MgCoO2 (R3m)

MgCoO2 was built from MgZnO2 (R3m; itself made from ZnO by substitution) by replacing Zn by Co.

VASP relaxed the cell in PBE, with PBE PAW potentials (O, Mg, Co), a 520 eV cutoff, Gaussian smearing of 0.02 eV. That geometry also served for PBE+U (Quantum ESPRESSO; U = 4 eV on Co 3d and 7 eV on Zn 3d with atomic projectors) and LAK (VASP). A copy was also relaxed with the machine-learned potential PET-OMat-S.

Computing times, on virtual CPUs of a shared server
Method | k-points | One run
PBE (VASP) | 8×8×8 | not given
PBE+U (Quantum ESPRESSO) | 8×8×8 | 8.3 min on 2 CPUs
LAK (VASP) | 8×8×8 | not given
PET-OMat-S | n/a | under 1 s on 1 CPU
One run is the wall time to compute the 8-atom cell from scratch, at fixed geometry with those k-points, plus any analysis of its bands, orbitals and charges, which differs between methods.

Bulk MgCoO2 was computed with parallel spins. At its relaxed geometry under PBE, one antiparallel start ends about 90 meV per magnetic atom lower, so the moment, gap and stability given are not the ground state's.

Band gap (eV): PBE gives 0.00, PBE+U gives 0.92, LAK gives 0.81
Formation energy (eV/atom): PBE gives −1.642
Spin moment per atom (μB): PBE gives 0.73, PBE+U gives 0.75, LAK gives 0.75
Volume per atom (Å³): PBE gives 11.87, PET-OMat-S gives 12.29
Bulk modulus (GPa): PET-OMat-S gives 118

It has no band gap in PBE.

A sample of this composition has been made, with a cell that fits Fm-3m (Chen et al., 2015).

At 0 K, PET-OMat-S finds no imaginary vibration in a supercell of 32 atoms.

Trigonal, R3m (No. 160, hexagonal axes), with a = 3.240 Å, c = 31.342 Å
O 3a (0, 0, 0.6866), 3a (0, 0, 0.4358), 3a (0, 0, 0.1875), 3a (0, 0, 0.9377)
Mg 3a (0, 0, 1/2), 3a (0, 0, 0.2515)
Co 3a (0, 0, 0.0017), 3a (0, 0, 0.7492)

Mg has 4 O at 1.97 to 2.01 Å; Co has 4 O at 1.96 to 2.00 Å.